Tetragonal Hf2Rh3 from first principles

This crystal was built from V2Rh3 (Immm) by replacing V by Hf.

Method
We optimised the atoms and lattice with plane-wave PBEsol in VASP, keeping the symmetry. We then ran TASK (VASP) on the result. For comparison we relaxed it with the machine-learned potential PET-MAD-S 1.6 and r2SCAN (VASP).

Computing times, on virtual CPUs of a shared Intel Xeon server
Method | k-points | One run
PBEsol (VASP) | 12×12×12 | 2.3 min on 1 CPU
r2SCAN (VASP) | 12×12×12 | 3.3 min on 4 CPUs
TASK (VASP) | 12×12×12 | 5.2 min on 1 CPU
PET-MAD-S 1.6 | n/a | under 1 s on 1 CPU
One run is the wall time to compute the 5-atom cell from scratch, at fixed geometry with those k-points, plus any analysis of its bands, orbitals and charges, which differs between methods.

The cell's proportions changed by 33% as it relaxed. TASK is a meta-GGA for band gaps, whose exchange depends strongly on the kinetic energy density, with LDA correlation. The density of states is a broadened average over interpolated bands, and can be 20% or more from the value at the Fermi level itself.

Structure
The crystal is tetragonal, I4/mmm (No. 139), with a = 3.278 Å, c = 15.083 Å. Its sites are Hf 4e (0, 0, 0.3906); Rh 2a (0, 0, 0), 4e (0, 0, 0.1925).

Properties
Property | PBEsol | PET-MAD-S 1.6 | r2SCAN | TASK
Formation energy (eV/atom) | −0.791 | −0.865 | −0.870 | n/a
Volume per atom (Å³) | 16.21 | 16.60 | 16.53 | n/a
Bulk modulus (GPa) | n/a | 171 | n/a | n/a
Density of states at E_F (states/eV per atom) | 0.60 | n/a | 0.58 | 0.53

It has no band gap in PBEsol, and the states at the Fermi level are mainly Rh d and Hf d.

Stability
At 0 K, PET-MAD-S 1.6 finds a vibration that is very soft or unstable.